Relaxed structures: HfZr2S6

Films of HfZr2S6 were cut with (0001) or (10-10) faces. Each has the bulk's composition, and bare surfaces. The in-plane lattice was held at the bulk's, and all atoms relaxed.

The (0001) surface of HfZr2S6 (P-3m1), 8.7 Å film, relaxed in r2SCAN (VASP):
9
Lattice="4.703 0 0 -2.3515 4.073 0 0 0 19.511" pbc="T T F"
S 0 2.715 5.961
Zr 2.352 1.358 6.777
S 0 0 7.253
S 2.352 1.358 9.255
Hf 0 0 9.755
S 0 2.715 10.256
S 0 0 12.258
Zr 0 2.715 12.734
S 2.352 1.358 13.55

The (0001) surface of HfZr2S6 (P-3m1), 8.7 Å film, relaxed in PBEsol (Quantum ESPRESSO):
9
Lattice="4.691 0 0 -2.3455 4.0625 0 0 0 19.511" pbc="T T F"
S 0 2.708 6.178
Zr 2.346 1.354 6.909
S 0 0 7.258
S 2.346 1.354 9.353
Hf 0 0 9.755
S 0 2.708 10.158
S 0 0 12.253
Zr 0 2.708 12.602
S 2.346 1.354 13.333

The (10-10) surface of HfZr2S6 (P-3m1), 8.1 Å film, relaxed in r2SCAN (VASP):
18
Lattice="4.703 0 0 0 9.1415 0 0 0 19.7675" pbc="T T F"
S 0 0.713 6.216
S 0 4.849 6.546
S 2.352 7.001 7.217
Zr 0 2.712 7.523
Hf 2.352 0.052 8.006
S 2.352 2.577 8.342
Zr 0 6.121 8.685
S 0 8.896 9.122
S 2.352 5.47 9.787
S 0 3.671 9.98
S 2.352 0.245 10.646
Zr 2.352 3.02 11.083
S 0 6.565 11.425
Hf 0 9.089 11.761
Zr 2.352 6.429 12.244
S 0 2.14 12.551
S 2.352 4.293 13.222
S 2.352 8.429 13.552

The (10-10) surface of HfZr2S6 (P-3m1), 8.1 Å film, relaxed in PBEsol (Quantum ESPRESSO):
18
Lattice="4.691 0 0 0 8.6952 0 0 0 19.7675" pbc="T T F"
S 0 0.488 6.221
S 0 4.573 6.538
S 2.346 6.508 7.171
Zr 0 2.459 7.562
Hf 2.346 8.691 7.981
S 2.346 2.497 8.362
Zr 0 5.822 8.667
S 0 8.572 9.144
S 2.346 5.231 9.791
S 0 3.465 9.976
S 2.346 0.123 10.624
Zr 2.346 2.873 11.101
S 0 6.198 11.406
Hf 0 0.004 11.787
Zr 2.346 6.236 12.206
S 0 2.187 12.596
S 2.346 4.122 13.23
S 2.346 8.208 13.546
